Computed properties of Nb6HgSn (Pm-3)

This crystal was modelled from Nb6InSn (Pm-3; itself made from Nb3Sn by substitution) by replacing In by Hg.

PBE: plane-wave DFT (Quantum ESPRESSO), gave the structure
MACE-MPA-0: machine-learned potential, relaxed for itself

Computing times, on virtual CPUs of a shared server
Method | k-points | One run
PBE (Quantum ESPRESSO) | 7×7×7 | 96 s on 4 CPUs
MACE-MPA-0 | n/a | under 1 s on 1 CPU
One run is the wall time to compute the 8-atom cell from scratch, at fixed geometry with those k-points, plus any analysis of its bands, orbitals and charges, which differs between methods.

The density of states is a broadened average over interpolated bands, and can be 20% or more from the value at the Fermi level itself. A review of the runs doubts the density of states, as the k-mesh, or the interpolation on it, may be too coarse.

The crystal is cubic (Pm-3). Its primitive cell in fractional coordinates:
a, b, c = 5.311, 5.311, 5.311 Å; α, β, γ = 90°, 90°, 90°
Nb 0.2509 0.5 0
Nb 0.7491 0.5 0
Nb 0 0.2509 0.5
Nb 0 0.7491 0.5
Nb 0.5 0 0.2509
Nb 0.5 0 0.7491
Hg 0 0 0
Sn 0.5 0.5 0.5

Property | PBE | MACE-MPA-0
Formation energy (eV/atom) | −0.007 | −0.038
Volume per atom (Å³) | 18.73 | 18.90
Bulk modulus (GPa) | n/a | 122
Density of states at E_F (states/eV per atom) | 1.54 | n/a

It has no band gap in PBE, and the states at the Fermi level are mainly Nb d.

At 0 K, MACE-MPA-0 finds no imaginary vibration in a supercell of 64 atoms.